Computed properties of AgCu2Sn (Pmmn)

The starting structure is that of Cu3Sn (Pmmn), with 1/3 of the Cu replaced by Ag in one ordered arrangement.

How was it computed?
PBEsol: plane-wave DFT (VASP), gave the structure
PET-MAD-S 1.6: machine-learned potential, relaxed for itself

Computing times, on virtual CPUs of a shared server
Method | k-points | Work | Runs | Total CPU time
PBEsol (VASP) | 6×7×1 or 9×7×9 | 4 cells of 8 to 16 atoms, relaxed | 27 | 5.9 h
PET-MAD-S 1.6 | n/a | 4 cells of 8 to 16 atoms, relaxed, some with phonons and elastic constants | 71 | 0.5 min
This crystal was computed as one of a series. A total includes any relaxation, mostly from another method's geometry, and further runs for band edges, spin states, other properties or references, whose cells and meshes can differ.

The density of states is a broadened average over interpolated bands, and can be 20% or more from the value at the Fermi level itself.

Where are the atoms?
The crystal is orthorhombic (Pmmn). Its primitive cell in POSCAR format:
AgCu2Sn
1.0
4.4173 0 0
0 5.8026 0
0 0 4.78
Cu Ag Sn
4 2 2
Direct
0 0.748 0.1641
0.5 0.752 0.8359
0 0.252 0.1641
0.5 0.248 0.8359
0.5 0 0.3138
0 0.5 0.6862
0.5 0.5 0.3105
0 0 0.6895

What does the calculation predict?
Formation energy (eV/atom): PBEsol gives 0.010, PET-MAD-S 1.6 gives 0.075
Volume per atom (Å³): PBEsol gives 15.31, PET-MAD-S 1.6 gives 15.69
Bulk modulus (GPa): PET-MAD-S 1.6 gives 100
Density of states at E_F (states/eV per atom): PBEsol gives 0.26

It has no band gap in PBEsol.

What is known of its stability?
At 0 K, PET-MAD-S 1.6 finds no imaginary vibration in a supercell of 64 atoms.